Gd2AgSiP (Cmc21)

The starting structure is that of Eu2ZnP2 (Cmc21), with Eu replaced by Gd, Zn replaced by Ag, and the P on one of its sites replaced by Si.

VASP relaxed the atoms and the lattice in PBE+U, with PBE PAW potentials (Si, P, Ag, Gd), a 520 eV cutoff, Gaussian smearing of 0.1 eV, U = 6 eV on Gd f and 4×4×3 k-points along the computed cell's own vectors. The spins are collinear and spin–orbit coupling is left out, so no moment has an orbital part. An atom's moment is the part within a sphere round it, so the atoms' moments needn't add up to the cell's. In a test, a search of spin orders like the one below ended with antiparallel spins for three in four known antiferromagnets, and with parallel ones for seven in eight ferromagnets.

Computing times, on virtual CPUs of a shared Intel Xeon server
Method | k-points | Work | Runs | Total CPU time
PBE+U (VASP) | 4×4×3 | 1 cell of 20 atoms, relaxed | 9 | 41 h
A total includes any relaxation, mostly from another method's geometry, and further runs for band edges, spin states, other properties or references, whose cells and meshes can differ.

The PBE+U formation energy is against the pure elements, each relaxed by the same method, and has no fitted corrections. In a test on known compounds, such values lay typically 0.05 eV per atom from measured enthalpies, and over 0.18 in one case of ten. It doesn't show whether the crystal is stable against other compounds.

The crystal is orthorhombic (Cmc21). Its 20-atom cell in JSON:
{"lattice_angstrom": [[0.0, 0.0, 7.1734], [2.0838, -7.7213, 0.0], [8.3353, 0.0, 0.0]], "species": ["Si", "Si", "Si", "Si", "P", "P", "P", "P", "Ag", "Ag", "Ag", "Ag", "Gd", "Gd", "Gd", "Gd", "Gd", "Gd", "Gd", "Gd"], "fractional": [[0.0226, 0.8618, 0.0346], [0.5226, 0.1382, 0.4654], [0.0226, 0.8618, 0.5346], [0.5226, 0.1382, 0.9654], [0.0515, 0.3599, 0.16], [0.5515, 0.6401, 0.34], [0.0515, 0.3599, 0.66], [0.5515, 0.6401, 0.84], [0.6568, 0.811, 0.0473], [0.1568, 0.189, 0.4527], [0.6568, 0.811, 0.5473], [0.1568, 0.189, 0.9527], [0.4403, 0.4162, 0.146], [0.9403, 0.5838, 0.354], [0.8156, 0.0748, 0.2313], [0.3156, 0.9252, 0.2687], [0.4403, 0.4162, 0.646], [0.9403, 0.5838, 0.854], [0.8156, 0.0748, 0.7313], [0.3156, 0.9252, 0.7687]]}

Spin moments in μB, in the same order of atoms:
PBE+U: 0.00 0.00 0.00 0.00 0.00 0.00 0.00 0.00 0.00 0.00 0.00 0.00 6.91 −6.91 −6.91 6.91 −6.91 6.91 6.91 −6.91

Property | Method and value
Net spin moment of the 20-atom cell | PBE+U gives 0.00 μB
Formation energy | PBE+U gives −0.804 eV/atom
Volume | PBE+U gives 23.08 Å³ per atom

In PBE+U the state given has antiparallel spins that cancel, and no gap or one of under 0.1 eV. Its spins started with sizes of 7 μB on Gd. The cell was doubled to hold this order. The crystal was first relaxed from a start with parallel spins, and two other patterns of signs were then tried at that geometry. The lower lay 4 meV per atom of Gd below the first state, so it was relaxed in its turn and is the one given. The first had parallel spins, with a net moment of 56.25 μB for this cell. So small a difference leaves the true order open. The relaxation kept the symmetry of the atoms and their starting spins. Any distortions of under 0.02 Å were then averaged out.